Magnetic moments of NaCoIrO4 (P4122)

The starting structure is that of LiZnNbO4 (P4122), with Zn replaced by Co, Li replaced by Na, and Nb replaced by Ir.

VASP relaxed the atoms and the lattice in PBE+U, with PBE PAW potentials (O, Na_pv, Co, Ir), a 520 eV cutoff, Gaussian smearing of 0.05 eV, U = 3.32 eV on Co d and 4×4×3 k-points along the computed cell's own vectors. r2SCAN was run once at that geometry, with no U, from the same starting spins. The spins are collinear and spin–orbit coupling is left out, so no moment has an orbital part. An atom's moment is the part within a sphere round it, so the atoms' moments needn't add up to the cell's. In a test, such moments on V to Ni lay typically 0.2 to 0.4 μB from measured ordered moments. In a test, a search of spin orders like the one below ended with antiparallel spins for three in four known antiferromagnets, and with parallel ones for seven in eight ferromagnets.

Computing times, on virtual CPUs of a shared server
Method | k-points | Work | Runs | Total CPU time
PBE+U (VASP) | 4×4×3 | 1 cell of 28 atoms, relaxed | 12 | 11 h
r2SCAN (VASP) | 4×4×3 | 1 cell of 28 atoms, fixed geometry | 1 | 5.6 h
A total includes any relaxation, mostly from another method's geometry, and further runs for band edges, spin states, other properties or references, whose cells and meshes can differ.

In a metal, r2SCAN tends to overstate moments. The PBE+U formation energy is against the pure elements, each relaxed by the same method but with no U on Co. It includes the fitted corrections of Wang et al. (2021) that the Materials Project uses: −0.687 eV for each O and −1.638 eV for each Co. In a test on known compounds, such values lay typically 0.05 eV per atom from measured enthalpies, and over 0.18 in one case of ten. It doesn't show whether the crystal is stable against other compounds.

Net spin moment of the 28-atom cell: PBE+U gives 9.61 μB, r2SCAN gives 11.10 μB
Formation energy: PBE+U gives −1.365 eV/atom
Volume: PBE+U gives 11.84 Å³ per atom

In PBE+U the state given has parallel spins, and no gap or one of under 0.1 eV. Its spins started with sizes of 4 μB on Co and 1 μB on Ir. The crystal was first relaxed from a start with parallel spins, and two other patterns of signs were then tried at that geometry. The first state is the one given. The nearest other had antiparallel spins that don't cancel, with a net moment of 4.76 μB for this cell, and lay 13 meV per atom of Co above it. An order that wasn't tried may lie lower. The relaxation kept the symmetry of the atoms and their starting spins. Any distortions of under 0.02 Å were then averaged out. r2SCAN reached another spin state than PBE+U did.

The crystal is tetragonal, P4122 (No. 91), with a = 6.208 Å, c = 8.599 Å. These and the sites are of the conventional cell, and the computed one has 28 atoms.

Element | Site | Position | Spin moment in PBE+U (μB) | Spin moment in r2SCAN (μB)
O | 8d | 0.0098, 0.2841, 0.2305 | 0.00 | 0.11
O | 8d | 0.2813, 0.5182, 0.0195 | 0.00 | 0.03
Na | 4a | 0, 0.7662, 0 | 0.00 | 0.00
Co | 4c | 0.7375, 0.2625, 0.1250 | 2.62 | 2.68
Ir | 4b | 1/2, 0.7646, 0 | −0.25 | −0.24